SnCo2SeS2 (C2/m)

SnCo2SeS2 was modelled from SnNi2Se3 (P-3m1) by replacing 66.7% of the Se by S in an ordered pattern, then replacing Ni by Co.

We optimised the atoms and lattice with plane-wave r2SCAN in our DFT code, keeping the symmetry. We then ran the hybrid HSE06 (our DFT code) on the result. For comparison we relaxed it with PBEsol (our DFT code) and the machine-learned potential PET-OMat-S.

Computing times, on virtual CPUs of a shared AMD EPYC server
Method | k-points | One run
r2SCAN (our DFT code) | 5×5×6 | 2 min on 1 CPU
r2SCAN (VASP) | 5×5×6 | not given
PBEsol (our DFT code) | 5×5×6 | 56 s on 1 CPU
r2SCAN-L (VASP) | 5×5×6 | not given
r2SCAN+rVV10 (our DFT code) | 5×5×6 | 53 s on 1 CPU
HSE06 (our DFT code) | 5×5×6 | 3.2 min on 6 CPUs
HSEsol+SOC (our DFT code) | 3×3×3 | 8 min on 6 CPUs
PET-OMat-S | n/a | under 1 s on 1 CPU
PBEsol+DMFT (w2dynamics) | 6×6×6 | not given
One run is the wall time to compute the 12-atom cell from scratch, at fixed geometry with those k-points, plus any analysis of its bands, orbitals and charges, which differs between methods. DMFT's k-points and times are for primitive cells, which can have fewer atoms, and one run covers its bands and all the iterations of its loop.

A machine-learned potential finds that this structure, once disturbed, distorts and gains at least 6 meV per atom. The properties listed below are for a state with no moment on Co. The formation energy's elemental references include the S8 molecule. HSE06 tends to make a metal's bands too wide and its moments too large, so a GGA is often nearer to measurement. The density of states is a broadened average over interpolated bands, and can be 20% or more from the value at the Fermi level itself.

The crystal is monoclinic, C2/m (No. 12), with a = 11.857 Å, b = 6.710 Å, c = 5.073 Å, β = 90.7°. Its sites are Co 2a (0, 0, 0), 4e (1/4, 1/4, 0), 2b (0, 1/2, 0); Se 4i (0.1695, 0, 0.746); S 8j (0.0884, 0.259, 0.216); Sn 4i (0.3376, 0, 0.344).

Property | r2SCAN | HSE06 | PBEsol | PET-OMat-S
Formation energy (eV/atom) | −0.343 | n/a | −0.418 | −0.322
Volume per atom (Å³) | 16.82 | n/a | 16.26 | 17.35
Bulk modulus (GPa) | n/a | n/a | 86 | 69
Density of states within 0.4 eV of E_F (states/eV per atom) | 0.48 | 0.17 | 0.59 | n/a
Shear modulus (GPa) | n/a | n/a | 44 | 34
Debye temperature from elasticity (K) | n/a | n/a | 342 | 305
Highest phonon at Γ (cm⁻¹) | n/a | n/a | 357 | 337

It has no band gap in r2SCAN, and the states at the Fermi level are mainly Co d. It has none in HSE06 either. Dynamical mean-field theory (PBEsol+DMFT in w2dynamics; U = 7.3 eV and J = 0.88 eV on Co d; a static U of 3 eV on S p and 3 eV on Se p) describes the paramagnet at 600 K. Such results depend on U and J, and some true Mott insulators stay metals. The paramagnet is a Fermi liquid. It has a mass enhancement of 1.3 and no large unscreened d moment.

At 0 K, PBEsol finds it unstable, with imaginary vibration at the zone centre (down to 41i cm⁻¹).